Crystal record: Cd2AsBr (R3m)

The starting structure is that of CdSe (F-43m), with Se replaced by equal parts of As and Br in one ordered arrangement.

Method
Our DFT code relaxed the cell in PBE+D3(BJ), with our DFT code's soft PAW datasets, plane waves to 420 eV, Gaussian smearing of 0.02 eV. A copy was also relaxed with the machine-learned potential SevenNet-l3i5+D3(BJ) and r2SCAN+D3(BJ) (GPAW).

Computing times, on virtual CPUs of a shared Intel Xeon (Granite Rapids) server
Method | k-points | One run
PBE+D3(BJ) (our DFT code) | 7×7×7 | 46 s on 1 CPU
r2SCAN+D3(BJ) (GPAW) | 7×7×7 | not given
SevenNet-l3i5+D3(BJ) | n/a | under 1 s on 1 CPU
One run is the wall time to compute the 4-atom cell from scratch, at fixed geometry with those k-points, plus any analysis of its bands, orbitals and charges, which differs between methods.

The formation energy's elemental references include the Br2 molecule.

Structure
The crystal is trigonal (R3m). Its primitive cell in POSCAR format:
Cd2AsBr
1.0
-4.472 0 0
2.236 -3.8729 0
2.236 1.291 7.1145
As Br Cd
1 1 2
Direct
0.2716 0.6358 0.9073
0.2457 0.1229 0.3686
0.9494 0.9747 0.9241
0.0333 0.5167 0.55

Properties
Formation energy (eV/atom): PBE+D3(BJ) gives −0.320, SevenNet-l3i5+D3(BJ) gives −0.335, r2SCAN+D3(BJ) gives −0.452
Volume per atom (Å³): PBE+D3(BJ) gives 30.81, SevenNet-l3i5+D3(BJ) gives 30.63, r2SCAN+D3(BJ) gives 30.50
Highest TO phonon at Γ (cm⁻¹): PBE+D3(BJ) gives 208, SevenNet-l3i5+D3(BJ) gives 207

It has no band gap in PBE+D3(BJ).

Stability
At 0 K, local-orbital optB88-vdW in the program SIESTA finds no imaginary vibration at the zone centre.